Relaxed structures: Nb4Rh4Bi3Sb

In Nb4Rh4Bi3Sb, every Bi atom was replaced by P, As or Sn. Each began in the structure of Nb4Rh4Bi3Sb, and the atoms and the lattice relaxed within its symmetry.

Nb4Rh4Bi3Sb (P-43m), spin-polarized, relaxed in SOGGA (VASP) (doubtful):
{"group": "P-43m", "cell": {"a": 6.207}, "sites": [["Bi", "3c", 0, 0.5, 0.5], ["Nb", "1b", 0.5, 0.5, 0.5], ["Nb", "3d", 0, 0, 0.5], ["Rh", "4e", 0.243, 0.243, 0.757], ["Sb", "1a", 0, 0, 0]]}

Nb4Rh4Bi3Sb (P-43m), spin-polarized, relaxed in optB88-vdW (VASP) (doubtful):
{"group": "P-43m", "cell": {"a": 6.318}, "sites": [["Bi", "3c", 0, 0.5, 0.5], ["Nb", "1b", 0.5, 0.5, 0.5], ["Nb", "3d", 0, 0, 0.5], ["Rh", "4e", 0.2427, 0.2427, 0.7573], ["Sb", "1a", 0, 0, 0]]}

Nb4Rh4Bi3Sb (P-43m), spin-polarized, relaxed in r2SCAN+rVV10 (our DFT code):
{"group": "P-43m", "cell": {"a": 6.263}, "sites": [["Bi", "3c", 0, 0.5, 0.5], ["Nb", "1b", 0.5, 0.5, 0.5], ["Nb", "3d", 0, 0, 0.5], ["Rh", "4e", 0.2401, 0.2401, 0.7599], ["Sb", "1a", 0, 0, 0]]}

Nb4Rh4Bi3Sb (P-43m), spin-polarized, relaxed in LDA (SIESTA) (doubtful):
{"group": "P-43m", "cell": {"a": 6.22}, "sites": [["Bi", "3c", 0, 0.5, 0.5], ["Nb", "1b", 0.5, 0.5, 0.5], ["Nb", "3d", 0, 0, 0.5], ["Rh", "4e", 0.2432, 0.2432, 0.7568], ["Sb", "1a", 0, 0, 0]]}

Nb4Rh4SbP3 (P-43m), unstable to distortion according to a learned potential, relaxed in PBEsol (our DFT code):
{"group": "P-43m", "cell": {"a": 5.894}, "sites": [["Nb", "1b", 0.5, 0.5, 0.5], ["Nb", "3d", 0, 0, 0.5], ["P", "3c", 0, 0.5, 0.5], ["Rh", "4e", 0.2637, 0.2637, 0.7363], ["Sb", "1a", 0, 0, 0]]}

Nb4Rh4SbP3 (P-43m), unstable to distortion according to a learned potential, relaxed in SOGGA (VASP):
{"group": "P-43m", "cell": {"a": 5.873}, "sites": [["Nb", "1b", 0.5, 0.5, 0.5], ["Nb", "3d", 0, 0, 0.5], ["P", "3c", 0, 0.5, 0.5], ["Rh", "4e", 0.2635, 0.2635, 0.7365], ["Sb", "1a", 0, 0, 0]]}

Nb4Rh4SbP3 (P-43m), unstable to distortion according to a learned potential, relaxed in optB88-vdW (VASP):
{"group": "P-43m", "cell": {"a": 5.982}, "sites": [["Nb", "1b", 0.5, 0.5, 0.5], ["Nb", "3d", 0, 0, 0.5], ["P", "3c", 0, 0.5, 0.5], ["Rh", "4e", 0.2632, 0.2632, 0.7368], ["Sb", "1a", 0, 0, 0]]}

Nb4Rh4SbP3 (P-43m), unstable to distortion according to a learned potential, relaxed in r2SCAN+rVV10 (our DFT code):
{"group": "P-43m", "cell": {"a": 5.918}, "sites": [["Nb", "1b", 0.5, 0.5, 0.5], ["Nb", "3d", 0, 0, 0.5], ["P", "3c", 0, 0.5, 0.5], ["Rh", "4e", 0.2643, 0.2643, 0.7357], ["Sb", "1a", 0, 0, 0]]}

Nb4Rh4SbP3 (P-43m), unstable to distortion according to a learned potential, relaxed in HSE06 (our DFT code):
{"group": "P-43m", "cell": {"a": 5.901}, "sites": [["Nb", "1b", 0.5, 0.5, 0.5], ["Nb", "3d", 0, 0, 0.5], ["P", "3c", 0, 0.5, 0.5], ["Rh", "4e", 0.2661, 0.2661, 0.7339], ["Sb", "1a", 0, 0, 0]]}

Nb4Rh4SbAs3 (P-43m), relaxed in PBEsol (our DFT code):
{"group": "P-43m", "cell": {"a": 5.981}, "sites": [["As", "3c", 0, 0.5, 0.5], ["Nb", "1b", 0.5, 0.5, 0.5], ["Nb", "3d", 0, 0, 0.5], ["Rh", "4e", 0.2597, 0.2597, 0.7403], ["Sb", "1a", 0, 0, 0]]}

Nb4Rh4SbAs3 (P-43m), relaxed in SOGGA (VASP):
{"group": "P-43m", "cell": {"a": 5.96}, "sites": [["As", "3c", 0, 0.5, 0.5], ["Nb", "1b", 0.5, 0.5, 0.5], ["Nb", "3d", 0, 0, 0.5], ["Rh", "4e", 0.2595, 0.2595, 0.7405], ["Sb", "1a", 0, 0, 0]]}

Nb4Rh4SbAs3 (P-43m), relaxed in optB88-vdW (VASP):
{"group": "P-43m", "cell": {"a": 6.07}, "sites": [["As", "3c", 0, 0.5, 0.5], ["Nb", "1b", 0.5, 0.5, 0.5], ["Nb", "3d", 0, 0, 0.5], ["Rh", "4e", 0.2589, 0.2589, 0.7411], ["Sb", "1a", 0, 0, 0]]}

Nb4Rh4SbAs3 (P-43m), relaxed in r2SCAN+rVV10 (our DFT code):
{"group": "P-43m", "cell": {"a": 6.002}, "sites": [["As", "3c", 0, 0.5, 0.5], ["Nb", "1b", 0.5, 0.5, 0.5], ["Nb", "3d", 0, 0, 0.5], ["Rh", "4e", 0.2607, 0.2607, 0.7393], ["Sb", "1a", 0, 0, 0]]}

Nb4Rh4SbAs3 (P-43m), relaxed in HSE06 (our DFT code):
{"group": "P-43m", "cell": {"a": 5.986}, "sites": [["As", "3c", 0, 0.5, 0.5], ["Nb", "1b", 0.5, 0.5, 0.5], ["Nb", "3d", 0, 0, 0.5], ["Rh", "4e", 0.2633, 0.2633, 0.7367], ["Sb", "1a", 0, 0, 0]]}

Nb4Rh4Sn3Sb (P-43m), relaxed in PBEsol (our DFT code):
{"group": "P-43m", "cell": {"a": 6.13}, "sites": [["Nb", "1b", 0.5, 0.5, 0.5], ["Nb", "3d", 0, 0, 0.5], ["Rh", "4e", 0.2477, 0.2477, 0.7523], ["Sb", "1a", 0, 0, 0], ["Sn", "3c", 0, 0.5, 0.5]]}

Nb4Rh4Sn3Sb (P-43m), relaxed in SOGGA (VASP):
{"group": "P-43m", "cell": {"a": 6.111}, "sites": [["Nb", "1b", 0.5, 0.5, 0.5], ["Nb", "3d", 0, 0, 0.5], ["Rh", "4e", 0.2476, 0.2476, 0.7524], ["Sb", "1a", 0, 0, 0], ["Sn", "3c", 0, 0.5, 0.5]]}

Nb4Rh4Sn3Sb (P-43m), relaxed in optB88-vdW (VASP):
{"group": "P-43m", "cell": {"a": 6.207}, "sites": [["Nb", "1b", 0.5, 0.5, 0.5], ["Nb", "3d", 0, 0, 0.5], ["Rh", "4e", 0.248, 0.248, 0.752], ["Sb", "1a", 0, 0, 0], ["Sn", "3c", 0, 0.5, 0.5]]}

Nb4Rh4Sn3Sb (P-43m), relaxed in r2SCAN+rVV10 (our DFT code):
{"group": "P-43m", "cell": {"a": 6.151}, "sites": [["Nb", "1b", 0.5, 0.5, 0.5], ["Nb", "3d", 0, 0, 0.5], ["Rh", "4e", 0.2477, 0.2477, 0.7523], ["Sb", "1a", 0, 0, 0], ["Sn", "3c", 0, 0.5, 0.5]]}

Nb4Rh4Sn3Sb (P-43m), relaxed in HSE06 (our DFT code):
{"group": "P-43m", "cell": {"a": 6.137}, "sites": [["Nb", "1b", 0.5, 0.5, 0.5], ["Nb", "3d", 0, 0, 0.5], ["Rh", "4e", 0.2473, 0.2473, 0.7527], ["Sb", "1a", 0, 0, 0], ["Sn", "3c", 0, 0.5, 0.5]]}

Nb4Rh4Sn3Sb (P-43m), relaxed in LDA (SIESTA):
{"group": "P-43m", "cell": {"a": 6.112}, "sites": [["Nb", "1b", 0.5, 0.5, 0.5], ["Nb", "3d", 0, 0, 0.5], ["Rh", "4e", 0.2481, 0.2481, 0.7519], ["Sb", "1a", 0, 0, 0], ["Sn", "3c", 0, 0.5, 0.5]]}

Nb4Rh4Sn3Sb (P-43m), held on the lattice of Nb4Rh4Bi3Sb, relaxed in r2SCAN (our DFT code):
{"group": "P-43m", "cell": {"a": 6.284}, "sites": [["Nb", "1b", 0.5, 0.5, 0.5], ["Nb", "3d", 0, 0, 0.5], ["Rh", "4e", 0.2474, 0.2474, 0.7526], ["Sb", "1a", 0, 0, 0], ["Sn", "3c", 0, 0.5, 0.5]]}

Nb4Rh4Sn3Sb (P-43m), held on the lattice of Nb4Rh4Bi3Sb, relaxed in PBEsol (our DFT code):
{"group": "P-43m", "cell": {"a": 6.236}, "sites": [["Nb", "1b", 0.5, 0.5, 0.5], ["Nb", "3d", 0, 0, 0.5], ["Rh", "4e", 0.2475, 0.2475, 0.7525], ["Sb", "1a", 0, 0, 0], ["Sn", "3c", 0, 0.5, 0.5]]}

Nb4Rh4Sn3Sb (P-43m), held on the lattice of Nb4Rh4Bi3Sb, relaxed in SOGGA (VASP):
{"group": "P-43m", "cell": {"a": 6.207}, "sites": [["Nb", "1b", 0.5, 0.5, 0.5], ["Nb", "3d", 0, 0, 0.5], ["Rh", "4e", 0.2474, 0.2474, 0.7526], ["Sb", "1a", 0, 0, 0], ["Sn", "3c", 0, 0.5, 0.5]]}

Nb4Rh4Sn3Sb (P-43m), held on the lattice of Nb4Rh4Bi3Sb, relaxed in optB88-vdW (VASP):
{"group": "P-43m", "cell": {"a": 6.318}, "sites": [["Nb", "1b", 0.5, 0.5, 0.5], ["Nb", "3d", 0, 0, 0.5], ["Rh", "4e", 0.2479, 0.2479, 0.7521], ["Sb", "1a", 0, 0, 0], ["Sn", "3c", 0, 0.5, 0.5]]}

Nb4Rh4Sn3Sb (P-43m), held on the lattice of Nb4Rh4Bi3Sb, relaxed in r2SCAN+rVV10 (our DFT code):
{"group": "P-43m", "cell": {"a": 6.263}, "sites": [["Nb", "1b", 0.5, 0.5, 0.5], ["Nb", "3d", 0, 0, 0.5], ["Rh", "4e", 0.2474, 0.2474, 0.7526], ["Sb", "1a", 0, 0, 0], ["Sn", "3c", 0, 0.5, 0.5]]}

Nb4Rh4Sn3Sb (P-43m), held on the lattice of Nb4Rh4Bi3Sb, relaxed in HSE06 (our DFT code):
{"group": "P-43m", "cell": {"a": 6.256}, "sites": [["Nb", "1b", 0.5, 0.5, 0.5], ["Nb", "3d", 0, 0, 0.5], ["Rh", "4e", 0.247, 0.247, 0.753], ["Sb", "1a", 0, 0, 0], ["Sn", "3c", 0, 0.5, 0.5]]}
